Relaxed structures: PbSe

A uniaxial stress strained a sheet of PbSe in its plane, at right angles to a shortest lattice vector. Positive strain is tensile. The atoms and the rest of the lattice relaxed, so that the only stress is the imposed one.

A sheet of PbSe, relaxed in PBEsol (VASP):
4
Lattice="0 4.3251 0 -4.3251 0 0 0 0 15.905" pbc="T T F"
Se -3.244 0 6.527
Pb -1.081 2.163 6.584
Pb -3.244 0 9.321
Se -1.081 2.163 9.378

A sheet of PbSe, relaxed in rVV10 (Quantum ESPRESSO):
4
Lattice="0 4.4211 0 -4.4211 0 0 0 0 15.905" pbc="T T F"
Se -3.316 0 6.495
Pb -1.105 2.211 6.552
Pb -3.316 0 9.353
Se -1.105 2.211 9.41

A sheet of PbSe, -1% uniaxial strain in its plane, at right angles to a shortest lattice vector, relaxed in PBEsol (VASP):
4
Lattice="0 4.351 0 -4.2819 0 0 0 0 15.905" pbc="T T F"
Se -3.211 0 6.526
Pb -1.07 2.175 6.582
Pb -3.211 0 9.323
Se -1.07 2.175 9.379

A sheet of PbSe, -1% uniaxial strain in its plane, at right angles to a shortest lattice vector, relaxed in rVV10 (Quantum ESPRESSO):
4
Lattice="0 4.4462 0 -4.3769 0 0 0 0 15.905" pbc="T T F"
Se -3.283 0 6.497
Pb -1.094 2.223 6.547
Pb -3.283 0 9.358
Se -1.094 2.223 9.408

A sheet of PbSe, -1% uniaxial strain in its plane, at right angles to a shortest lattice vector, relaxed in r2SCAN (GPAW):
4
Lattice="0 4.4038 0 -4.3352 0 0 0 0 15.905" pbc="T T F"
Pb -1.084 2.202 6.538
Se -3.251 0 6.579
Se -1.084 2.202 9.326
Pb -3.251 0 9.367

A sheet of PbSe, -0.5% uniaxial strain in its plane, at right angles to a shortest lattice vector, relaxed in PBEsol (VASP):
4
Lattice="0 4.338 0 -4.3035 0 0 0 0 15.905" pbc="T T F"
Se -3.228 0 6.526
Pb -1.076 2.169 6.583
Pb -3.228 0 9.322
Se -1.076 2.169 9.379

A sheet of PbSe, -0.5% uniaxial strain in its plane, at right angles to a shortest lattice vector, relaxed in rVV10 (Quantum ESPRESSO):
4
Lattice="0 4.4336 0 -4.399 0 0 0 0 15.905" pbc="T T F"
Se -3.299 0 6.495
Pb -1.1 2.217 6.551
Pb -3.299 0 9.354
Se -1.1 2.217 9.41

A sheet of PbSe, -0.5% uniaxial strain in its plane, at right angles to a shortest lattice vector, relaxed in r2SCAN (GPAW):
4
Lattice="0 4.3914 0 -4.3571 0 0 0 0 15.905" pbc="T T F"
Pb -1.089 2.196 6.54
Se -3.268 0 6.578
Se -1.089 2.196 9.327
Pb -3.268 0 9.365

A sheet of PbSe, +0.5% uniaxial strain in its plane, at right angles to a shortest lattice vector, relaxed in PBEsol (VASP):
4
Lattice="0 4.3124 0 -4.3467 0 0 0 0 15.905" pbc="T T F"
Se -3.26 0 6.527
Pb -1.087 2.156 6.584
Pb -3.26 0 9.321
Se -1.087 2.156 9.378

A sheet of PbSe, +0.5% uniaxial strain in its plane, at right angles to a shortest lattice vector, relaxed in rVV10 (Quantum ESPRESSO):
4
Lattice="0 4.4087 0 -4.4432 0 0 0 0 15.905" pbc="T T F"
Se -3.332 0 6.496
Pb -1.111 2.204 6.552
Pb -3.332 0 9.353
Se -1.111 2.204 9.409

A sheet of PbSe, +0.5% uniaxial strain in its plane, at right angles to a shortest lattice vector, relaxed in r2SCAN (GPAW):
4
Lattice="0 4.3669 0 -4.4009 0 0 0 0 15.905" pbc="T T F"
Pb -1.1 2.183 6.543
Se -3.301 0 6.577
Se -1.1 2.183 9.328
Pb -3.301 0 9.362

A sheet of PbSe, +1% uniaxial strain in its plane, at right angles to a shortest lattice vector, relaxed in PBEsol (VASP):
4
Lattice="0 4.2998 0 -4.3684 0 0 0 0 15.905" pbc="T T F"
Se -3.276 0 6.527
Pb -1.092 2.15 6.585
Pb -3.276 0 9.32
Se -1.092 2.15 9.378

A sheet of PbSe, +1% uniaxial strain in its plane, at right angles to a shortest lattice vector, relaxed in rVV10 (Quantum ESPRESSO):
4
Lattice="0 4.3966 0 -4.4653 0 0 0 0 15.905" pbc="T T F"
Se -3.349 0 6.496
Pb -1.116 2.198 6.553
Pb -3.349 0 9.352
Se -1.116 2.198 9.409

A sheet of PbSe, +1% uniaxial strain in its plane, at right angles to a shortest lattice vector, relaxed in r2SCAN (GPAW):
4
Lattice="0 4.3549 0 -4.4228 0 0 0 0 15.905" pbc="T T F"
Pb -1.106 2.177 6.544
Se -3.317 0 6.577
Se -1.106 2.177 9.328
Pb -3.317 0 9.361

A sheet of PbSe, +1% uniaxial strain in its plane, at right angles to a shortest lattice vector, other dimensions held, relaxed in PBEsol (VASP):
4
Lattice="0 4.3251 0 -4.3684 0 0 0 0 15.905" pbc="T T F"
Se -3.276 0 6.528
Pb -1.092 2.163 6.587
Pb -3.276 0 9.318
Se -1.092 2.163 9.377

A sheet of PbSe, +1% uniaxial strain in its plane, at right angles to a shortest lattice vector, other dimensions held, relaxed in rVV10 (Quantum ESPRESSO):
4
Lattice="0 4.4211 0 -4.4653 0 0 0 0 15.905" pbc="T T F"
Se -3.349 0 6.499
Pb -1.116 2.211 6.553
Pb -3.349 0 9.352
Se -1.116 2.211 9.406

A sheet of PbSe, +1% uniaxial strain in its plane, at right angles to a shortest lattice vector, other dimensions held, relaxed in r2SCAN (GPAW):
4
Lattice="0 4.379 0 -4.4228 0 0 0 0 15.905" pbc="T T F"
Pb -1.106 2.189 6.547
Se -3.317 0 6.576
Se -1.106 2.189 9.329
Pb -3.317 0 9.358
